Computed properties of Ga3InP3Sb (Pmm2)

Ga3InP3Sb was built from Ga3AlAs3Sb (Pmm2; itself made from GaAs by substitution) by replacing As by P, then replacing Al by In.

Structure relaxed by LDA in our DFT code. Also run on that structure: PBE+D2 (Quantum ESPRESSO). Relaxed separately: the machine-learned potential PET-OMAD-S and r2SCAN (our DFT code).

Computing times, on virtual CPUs of a shared Intel Xeon (Granite Rapids) server
Method | k-points | One run
LDA (our DFT code) | 9×9×3 | 3.3 min on 1 CPU
PBE+D2 (Quantum ESPRESSO) | 9×9×3 | not given
r2SCAN (our DFT code) | 9×9×3 | 74 s on 1 CPU
PET-OMAD-S | n/a | under 1 s on 1 CPU
One run is the wall time to compute the 8-atom cell from scratch, at fixed geometry with those k-points, plus any analysis of its bands, orbitals and charges, which differs between methods.

The formation energy's elemental references include orthorhombic P.

The crystal is orthorhombic (Pmm2). Its primitive cell in extended XYZ format, in Å:
8
Lattice="4.0043 0 0 0 3.9754 0 0 0 11.3865" pbc="T T T"
In 0 0 0.241
Ga 2.002 1.988 8.204
Ga 0 0 5.615
Ga 2.002 1.988 3.034
P 2.002 0 6.904
P 0 1.988 4.319
P 2.002 0 1.747
Sb 0 1.988 9.789

At 0 K, LDA finds no imaginary vibration at the zone centre.

Property | LDA | PET-OMAD-S | r2SCAN | PBE+D2
Band gap (eV) | 0.14 | n/a | 0.46 | 0.26
Formation energy (eV/atom) | −0.239 | −0.245 | −0.353 | n/a
Volume per atom (Å³) | 22.66 | 23.23 | 23.52 | n/a
Bulk modulus (GPa) | n/a | 67 | n/a | n/a
Highest phonon at Γ (cm⁻¹) | 353 | 342 | n/a | n/a

Local-orbital PBE in the program CP2K has no result, as it failed a test of convergence.